Relaxed structures: Si7Ge6Sn

One point defect at a time was put into Si7Ge6Sn: Si vacancy (site 7 of 7); H interstitial. The perfect cell has 42 atoms. Its lattice was held, and the atoms relaxed.

Si7Ge6Sn (Cm), relaxed in PBE:
{"group": "Cm", "cell": {"a": 6.944, "b": 4.009, "c": 23.057, "beta": 95.76}, "sites": [["Ge", "2a", 0.0031, 0.5, 0.5091], ["Ge", "2a", 0.0393, 0.5, 0.6177], ["Ge", "2a", 0.0686, 0, 0.2058], ["Ge", "2a", 0.1417, 0.5, 0.9253], ["Ge", "2a", 0.324, 0.5, 0.4718], ["Ge", "2a", 0.3552, 0, 0.0656], ["Si", "2a", 0.1037, 0, 0.3112], ["Si", "2a", 0.177, 0.5, 0.031], ["Si", "2a", 0.2174, 0, 0.6521], ["Si", "2a", 0.2518, 0, 0.7553], ["Si", "2a", 0.3904, 0, 0.1714], ["Si", "2a", 0.4292, 0.5, 0.7876], ["Si", "2a", 0.4635, 0.5, 0.8907], ["Sn", "2a", 0.2851, 0.5, 0.3554]]}

A neutral Si vacancy (site 7 of 7) in Si7Ge6Sn (Cm), 42-atom cell, relaxed in PBE:
41
Lattice="-6.0137 -3.472 0 6.0137 -3.472 0 2.0046 1.1573 22.9402" pbc="T T T"
Si 2.004 -5.785 0.75
Si 4.011 -2.316 0.75
Ge -0.001 -4.429 1.323
Ge -1.832 -1.258 1.323
Ge 1.845 -1.25 1.332
Si 0.002 -4.598 3.782
Si -1.976 -1.171 3.782
Si 1.982 -1.17 3.789
Ge -2.006 -3.473 4.614
Ge 2.012 -3.475 4.611
Ge 6.015 -3.464 4.611
Si -2.012 -3.476 7.054
Si 2.015 -3.478 7.052
Si 6.014 -3.46 7.052
Sn -4.008 -2.315 8.131
Sn 0.002 -2.313 8.104
Sn 4.009 -2.314 8.131
Ge -4.008 -2.316 10.825
Ge 0.002 -2.313 10.807
Ge 4.008 -2.313 10.825
Ge 0.001 -4.625 11.692
Ge -2.001 -1.159 11.692
Ge 2.003 -1.159 11.704
Ge -0.001 -4.629 14.204
Ge -2.005 -1.158 14.204
Ge 2.004 -1.158 14.222
Si -1.999 -3.469 15.017
Si 2.004 -3.48 15.017
Si 6.006 -3.469 15.017
Si -1.998 -3.468 17.406
Si 2.002 -3.484 17.406
Si 6.002 -3.468 17.406
Si -4.012 -2.342 18.16
Si 0.019 -2.303 18.159
Si 3.984 -2.303 18.16
Si -4.012 -2.342 20.55
Si 0.017 -2.305 20.548
Si 3.984 -2.304 20.55
Ge -0.003 -4.631 21.278
Ge -2.008 -1.159 21.278
Ge 2 -1.16 21.509

A neutral H interstitial in Si7Ge6Sn (Cm), 42-atom cell, spin-polarized, relaxed in PBE:
43
Lattice="-6.0137 -3.472 0 6.0137 -3.472 0 2.0046 1.1573 22.9402" pbc="T T T"
Si -4.01 -2.317 0.724
Si -0.002 -2.314 0.724
Si 4.01 -2.314 0.694
Ge -0.011 -4.636 1.485
Ge 4.007 -4.618 1.485
Ge 2.013 -1.165 1.485
Si -0.022 -4.642 3.901
Si 4.008 -4.607 3.9
Si 2.023 -1.17 3.9
Ge 1.975 -3.489 4.666
Ge -2.007 -3.442 4.666
Ge 0.025 -0.017 4.666
Si 1.913 -3.525 7.076
Si -2.002 -3.361 7.076
Si 0.097 -0.053 7.076
Sn 4.012 -2.313 7.649
Sn -4.007 -2.313 8.214
Sn 0.003 -2.313 8.214
H 4.007 -2.316 9.591
Ge -4.011 -2.316 10.895
Ge -0.002 -2.315 10.895
Ge 4.006 -2.317 11.245
Ge 0.047 -4.602 11.806
Ge -2.008 -1.217 11.809
Ge 1.952 -1.131 11.809
Ge 0.018 -4.619 14.282
Ge -2.003 -1.175 14.285
Ge 1.99 -1.147 14.285
Si -2.003 -3.484 15.048
Si 2.016 -3.465 15.047
Si 6.004 -3.464 15.048
Si -2.003 -3.478 17.404
Si 2.01 -3.469 17.403
Si 6.009 -3.467 17.404
Si -4.007 -2.315 18.115
Si 0.001 -2.312 18.115
Si 4.008 -2.316 18.132
Si -4.005 -2.315 20.47
Si 0.002 -2.311 20.47
Si 4.007 -2.316 20.481
Ge 0.003 -4.628 21.229
Ge -2.004 -1.159 21.25
Ge 2.004 -1.156 21.25
